MgZn5O6 (Cm)

The starting structure is that of ZnO (P6_3mc), with 1/6 of the Zn replaced by Mg in one ordered arrangement.

The geometry is from PBEsol (VASP, 520 eV cutoff) under symmetry constraints. Single-point runs followed with the hybrid HSE06@PBE (GPAW). Values from the machine-learned potential MACE-MPA-0 follow a separate relaxation.

Computing times, on virtual CPUs of a shared server
Method | k-points | One run
PBEsol (VASP) | 8×8×4 | not given
r2SCAN (VASP) | 8×8×4 | not given
HSE06@PBE (GPAW) | 5×5×2 | 9.4 min on 8 CPUs
MACE-MPA-0 | n/a | under 1 s on 1 CPU
One run is the wall time to compute the 12-atom cell from scratch, at fixed geometry with those k-points, plus any analysis of its bands, orbitals and charges, which differs between methods.

Monoclinic, Cm (No. 8), with a = 11.823 Å, b = 3.249 Å, c = 7.653 Å, β = 104.6°
O 2a (0.2612, 0, 0.405), 2a (0.9837, 0, 0.350), 2a (0.9307, 0, 0.737), 2a (0.6506, 0, 0.682), 2a (0.5954, 0, 0.071), 2a (0.3175, 0, 0.015)
Mg 2a (0.0577, 0, 0.611)
Zn 2a (0.3883, 0, 0.278), 2a (0.1097, 0, 0.221), 2a (0.7785, 0, 0.558), 2a (0.7223, 0, 0.944), 2a (0.4438, 0, 0.888)

At 0 K, MACE-MPA-0 finds no imaginary vibration in a supercell of 24 atoms.

Property | Method and value
Band gap (eV) | PBEsol gives 1.04, HSE06@PBE gives 2.93
Formation energy (eV/atom) | PBEsol gives −1.695, MACE-MPA-0 gives −1.772
Volume per atom (Å³) | PBEsol gives 11.86, MACE-MPA-0 gives 12.37
Bulk modulus (GPa) | MACE-MPA-0 gives 129

In PBEsol the gap is direct; the valence edge is mainly O p and Zn d; the conduction edge is mainly Zn s and O s.

The measured band gap is 3.433 eV (Alaani et al., 2021; the middle of 3 reports; on samples of about this composition whose sites are disordered), while HSE06@PBE gives 2.93 eV.